Relaxed structures: RbO3Cl

In RbO3Cl, a fraction x of the Rb atoms was replaced by Cs. Every composition used one cell of 10 atoms with 2 of these sites, and the atoms and the lattice relaxed.

RbO3Cl (R3m), relaxed in PBE+D3 (SIESTA) (doubtful: it relaxed to a cell whose proportions differ from the given one's by over 8%):
{"group": "R3m", "cell": {"a": 6.121, "c": 8.138}, "sites": [["Cl", "3a", 0, 0, 0.4887], ["O", "9b", 0.199, 0.3981, 0.2268], ["Rb", "3a", 0, 0, 0.9548]]}

CsRbO6Cl2 (R3m), relaxed in PBE+D3 (SIESTA) (doubtful: it relaxed to a cell whose proportions differ from the given one's by over 8%):
{"group": "R3m", "cell": {"a": 6.289, "c": 16.432}, "sites": [["Cl", "3a", 0, 0, 0.2571], ["Cl", "3a", 0, 0, 0.7537], ["Cs", "3a", 0, 0, 0.5222], ["O", "9b", 0.2025, 0.405, 0.8885], ["O", "9b", 0.2025, 0.4051, 0.385], ["Rb", "3a", 0, 0, 0.0225]]}

CsO3Cl (R3m), relaxed in PBE (VASP) (doubtful):
{"group": "R3m", "cell": {"a": 6.482, "c": 8.889}, "sites": [["Cl", "3a", 0, 0, 0.4929], ["Cs", "3a", 0, 0, 0.9613], ["O", "9b", 0.2086, 0.4172, 0.2233]]}

CsO3Cl (R3m), relaxed in PBE+D3 (SIESTA):
{"group": "R3m", "cell": {"a": 6.444, "c": 8.249}, "sites": [["Cl", "3a", 0, 0, 0.4895], ["Cs", "3a", 0, 0, 0.9555], ["O", "9b", 0.2056, 0.4112, 0.2263]]}
